Computed properties of Cd2HgZn2Se3S2 (Cm)

This crystal was built from Cd2HgZn2S5 (Cm; itself made from CdS by substitution) by replacing 60% of the S by Se in an ordered pattern.

Structure relaxed by PBE in the program VASP. Also run on that structure: the hybrid HSE06@PBE (GPAW). Relaxed separately: the machine-learned potential PET-OMAD-S.

Computing times, on virtual CPUs of a shared server
Method | k-points | One run
PBE (VASP) | 7×7×7 | not given
GLLB-SC (GPAW) | 7×7×7 | 4 min on 8 CPUs
HSE06@PBE (GPAW) | 4×4×4 | 22 min on 8 CPUs
PET-OMAD-S | n/a | 1.1 s on 1 CPU
One run is the wall time to compute the 10-atom cell from scratch, at fixed geometry with those k-points, plus any analysis of its bands, orbitals and charges, which differs between methods.

Spin-orbit coupling is left out of the properties listed below, though the crystal holds Hg. The formation energy's elemental references include the S8 molecule.

{"space_group": "Cm (No. 8)", "abc_angstrom": [13.738, 4.162, 10.283], "angles": [90, 118.8, 90], "sites": [["S", "2a", 0.4023, 0, 0.8685], ["Se", "2a", 0.6204, 0, 0.6769], ["Se", "2a", 0.8079, 0, 0.4502], ["Se", "2a", 0.9917, 0, 0.2259], ["S", "2a", 0.1799, 0, 0.0243], ["Zn", "2a", 0.9948, 0, 0.9865], ["Zn", "2a", 0.2133, 0, 0.8165], ["Cd", "2a", 0.409, 0, 0.6223], ["Cd", "2a", 0.7826, 0, 0.176], ["Hg", "2a", 0.598, 0, 0.403]]}

At 0 K, PET-OMAD-S finds no imaginary vibration in a supercell of 80 atoms.

Property | Method and value
Band gap (eV) | PBE gives 0.42, HSE06@PBE gives 1.23
Formation energy (eV/atom) | PBE gives −0.569, PET-OMAD-S gives −0.560
Volume per atom (Å³) | PBE gives 25.76, PET-OMAD-S gives 24.32
Bulk modulus (GPa) | PET-OMAD-S gives 59
Harmonic-mean electron mass (m_e) | PBE gives 0.060

In PBE the gap is direct; the valence edge is mainly Se p.